Relaxed structures: HfTeH2

In HfTeH2, every H atom was replaced by F or Cl. Each began in the structure of HfTeH2, and the atoms and the lattice relaxed within its symmetry.

HfTeH2 (R3m), relaxed in PBEsol+D3(BJ)+SOC (our DFT code):
{"group": "R3m", "cell": {"a": 3.495, "c": 14.574}, "sites": [["H", "3a", 0, 0, 0.3119], ["H", "3a", 0, 0, 0.6135], ["Hf", "3a", 0, 0, 0.9964], ["Te", "3a", 0, 0, 0.7987]]}

HfTeH2 (R3m), relaxed in TPSS (VASP):
{"group": "R3m", "cell": {"a": 3.564, "c": 14.929}, "sites": [["H", "3a", 0, 0, 0.3141], ["H", "3a", 0, 0, 0.6148], ["Hf", "3a", 0, 0, 0.9952], ["Te", "3a", 0, 0, 0.7963]]}

HfTeH2 (R3m), relaxed in rev-vdW-DF2 (CP2K):
{"group": "R3m", "cell": {"a": 3.547, "c": 15.108}, "sites": [["H", "3a", 0, 0, 0.3135], ["H", "3a", 0, 0, 0.616], ["Hf", "3a", 0, 0, 0.995], ["Te", "3a", 0, 0, 0.796]]}

HfTeF2 (R3m), relaxed in PBEsol (VASP):
{"group": "R3m", "cell": {"a": 3.798, "c": 15.196}, "sites": [["F", "3a", 0, 0, 0.3883], ["F", "3a", 0, 0, 0.6826], ["Hf", "3a", 0, 0, 0.0043], ["Te", "3a", 0, 0, 0.2043]]}

HfTeF2 (R3m), relaxed in r2SCAN (our DFT code):
{"group": "R3m", "cell": {"a": 3.838, "c": 15.336}, "sites": [["F", "3a", 0, 0, 0.388], ["F", "3a", 0, 0, 0.6832], ["Hf", "3a", 0, 0, 0.0037], ["Te", "3a", 0, 0, 0.2046]]}

HfTeF2 (R3m), relaxed in PBEsol+D3(BJ)+SOC (our DFT code):
{"group": "R3m", "cell": {"a": 3.794, "c": 15.003}, "sites": [["F", "3a", 0, 0, 0.317], ["F", "3a", 0, 0, 0.6106], ["Hf", "3a", 0, 0, 0.9962], ["Te", "3a", 0, 0, 0.7966]]}

HfTeF2 (R3m), relaxed in TPSS (VASP):
{"group": "R3m", "cell": {"a": 3.829, "c": 15.359}, "sites": [["F", "3a", 0, 0, 0.3878], ["F", "3a", 0, 0, 0.6827], ["Hf", "3a", 0, 0, 0.0042], ["Te", "3a", 0, 0, 0.2047]]}

HfTeF2 (R3m), relaxed in rev-vdW-DF2 (CP2K):
{"group": "R3m", "cell": {"a": 3.842, "c": 15.328}, "sites": [["F", "3a", 0, 0, 0.3173], ["F", "3a", 0, 0, 0.6113], ["Hf", "3a", 0, 0, 0.9963], ["Te", "3a", 0, 0, 0.7956]]}

HfTeCl2 (R3m), unstable to distortion according to a learned potential, relaxed in PBEsol (VASP):
{"group": "R3m", "cell": {"a": 4.517, "c": 14.694}, "sites": [["Cl", "3a", 0, 0, 0.4093], ["Cl", "3a", 0, 0, 0.6696], ["Hf", "3a", 0, 0, 0.9974], ["Te", "3a", 0, 0, 0.2032]]}

HfTeCl2 (R3m), unstable to distortion according to a learned potential, relaxed in r2SCAN (our DFT code):
{"group": "R3m", "cell": {"a": 4.584, "c": 14.917}, "sites": [["Cl", "3a", 0, 0, 0.3299], ["Cl", "3a", 0, 0, 0.5908], ["Hf", "3a", 0, 0, 0.0029], ["Te", "3a", 0, 0, 0.7969]]}

HfTeCl2 (R3m), unstable to distortion according to a learned potential, relaxed in PBEsol+D3(BJ)+SOC (our DFT code):
{"group": "R3m", "cell": {"a": 4.491, "c": 14.429}, "sites": [["Cl", "3a", 0, 0, 0.3303], ["Cl", "3a", 0, 0, 0.5892], ["Hf", "3a", 0, 0, 0.0038], ["Te", "3a", 0, 0, 0.7972]]}

HfTeCl2 (R3m), unstable to distortion according to a learned potential, relaxed in TPSS (VASP):
{"group": "R3m", "cell": {"a": 4.572, "c": 14.87}, "sites": [["Cl", "3a", 0, 0, 0.3299], ["Cl", "3a", 0, 0, 0.5911], ["Hf", "3a", 0, 0, 0.0027], ["Te", "3a", 0, 0, 0.7969]]}

HfTeCl2 (R3m), unstable to distortion according to a learned potential, relaxed in rev-vdW-DF2 (CP2K):
{"group": "R3m", "cell": {"a": 4.583, "c": 14.872}, "sites": [["Cl", "3a", 0, 0, 0.4108], ["Cl", "3a", 0, 0, 0.6705], ["Hf", "3a", 0, 0, 0.9953], ["Te", "3a", 0, 0, 0.2028]]}
